Relaxed structures: Ta2WReS8

Biaxial strain was applied to Ta2WReS8 in the (010) plane. Positive strain is tensile. Indices refer to the conventional cell of the ordered crystal (Pmm2). The atoms and the rest of the lattice relaxed, so that the only stress is the imposed one.

Ta2WReS8 (Pmm2), -1% biaxial strain in the (010) plane, relaxed in PBE+D3(BJ) (VASP):
{"group": "Pmm2", "cell": {"a": 3.174, "b": 12.046, "c": 5.504}, "sites": [["Re", "1d", 0.5, 0.5, 0.837], ["S", "2g", 0, 0.1304, 0.3274], ["S", "2g", 0, 0.3705, 0.6749], ["S", "2h", 0.5, 0.1324, 0.835], ["S", "2h", 0.5, 0.3677, 0.1612], ["Ta", "1a", 0, 0, 0.6676], ["Ta", "1b", 0, 0.5, 0.3356], ["W", "1c", 0.5, 0, 0.1628]]}

Ta2WReS8 (Pmm2), +1% biaxial strain in the (010) plane, relaxed in PBE+D3(BJ) (VASP):
{"group": "Pmm2", "cell": {"a": 3.238, "b": 11.982, "c": 5.616}, "sites": [["Re", "1d", 0.5, 0.5, 0.8367], ["S", "2g", 0, 0.129, 0.3274], ["S", "2g", 0, 0.3718, 0.6748], ["S", "2h", 0.5, 0.1311, 0.8358], ["S", "2h", 0.5, 0.369, 0.1605], ["Ta", "1a", 0, 0, 0.6681], ["Ta", "1b", 0, 0.5, 0.3352], ["W", "1c", 0.5, 0, 0.1631]]}

Ta2WReS8 (Pmm2), +2% biaxial strain in the (010) plane, relaxed in PBE+D3(BJ) (VASP):
{"group": "Pmm2", "cell": {"a": 3.27, "b": 11.951, "c": 5.671}, "sites": [["Re", "1d", 0.5, 0.5, 0.8368], ["S", "2g", 0, 0.1284, 0.3272], ["S", "2g", 0, 0.3725, 0.675], ["S", "2h", 0.5, 0.1304, 0.8359], ["S", "2h", 0.5, 0.3696, 0.1604], ["Ta", "1a", 0, 0, 0.6681], ["Ta", "1b", 0, 0.5, 0.3353], ["W", "1c", 0.5, 0, 0.163]]}

Ta2WReS8 (Pmm2), +2% biaxial strain in the (010) plane, other dimensions held, relaxed in PBE+D3(BJ) (VASP):
{"group": "Pmm2", "cell": {"a": 3.27, "b": 12.013, "c": 5.671}, "sites": [["Re", "1d", 0.5, 0.5, 0.8367], ["S", "2g", 0, 0.1278, 0.3273], ["S", "2g", 0, 0.3731, 0.6749], ["S", "2h", 0.5, 0.1299, 0.8359], ["S", "2h", 0.5, 0.3701, 0.1603], ["Ta", "1a", 0, 0, 0.6682], ["Ta", "1b", 0, 0.5, 0.3352], ["W", "1c", 0.5, 0, 0.163]]}
